Sn2ZrSe5Te (Cm)

Sn2ZrSe5Te was modelled from Hf2ZrSe5Te (Cm; itself made from HfSe2 by substitution) by replacing Hf by Sn.

How was it computed?
Structure relaxed by r2SCAN+D3(BJ) in our DFT code. Also run on that structure: rev-vdW-DF2 (VASP). Relaxed separately: rVV10 (our DFT code).

Computing times, on virtual CPUs of a shared AMD EPYC server
Method | k-points | One run
r2SCAN+D3(BJ) (our DFT code) | 9×9×4 | 3.4 min on 2 CPUs
rVV10 (our DFT code) | 9×9×4 | 3.6 min on 1 CPU
rev-vdW-DF2 (VASP) | 9×9×4 | not given
r2SCAN+rVV10 (VASP) | 9×9×4 | not given
HSE06+D3(BJ) (VASP) | 8×8×4 | not given
One run is the wall time to compute the 9-atom cell from scratch, at fixed geometry with those k-points, plus any analysis of its bands, orbitals and charges, which differs between methods. HSE06+D3(BJ) (VASP) takes its exact exchange from every second k-point along each axis.

The density of states is a broadened average over interpolated bands, and can be 20% or more from the value at the Fermi level itself.

Where are the atoms?
The crystal is monoclinic, Cm (No. 8), with a = 14.236 Å, b = 3.854 Å, c = 9.327 Å, β = 105.6°. Its sites are Se 2a (0.3000, 0, 0.360), 2a (0.3621, 0, 0.973), 2a (0.0263, 0, 0.305), 2a (0.6411, 0, 0.035), 2a (0.6926, 0, 0.638); Zr 2a (0.6655, 0, 0.331); Te 2a (0.9820, 0, 0.684); Sn 2a (0.0015, 0, 0.006), 2a (0.3290, 0, 0.668).

What does the calculation predict?
Formation energy (eV/atom): r2SCAN+D3(BJ) gives −0.716, rVV10 gives −0.554
Volume per atom (Å³): r2SCAN+D3(BJ) gives 27.38, rVV10 gives 27.90
Bulk modulus (GPa): rVV10 gives 33
Density of states within 0.4 eV of E_F (states/eV per atom): r2SCAN+D3(BJ) gives 0.17, rVV10 gives 0.42, rev-vdW-DF2 gives 0.32
Shear modulus (GPa): rVV10 gives 13

It has no band gap in r2SCAN+D3(BJ), and the states at the Fermi level are mainly Te p and Se p.

What is known of its stability?
At 0 K, r2SCAN+D3(BJ) finds no imaginary vibration at the zone centre.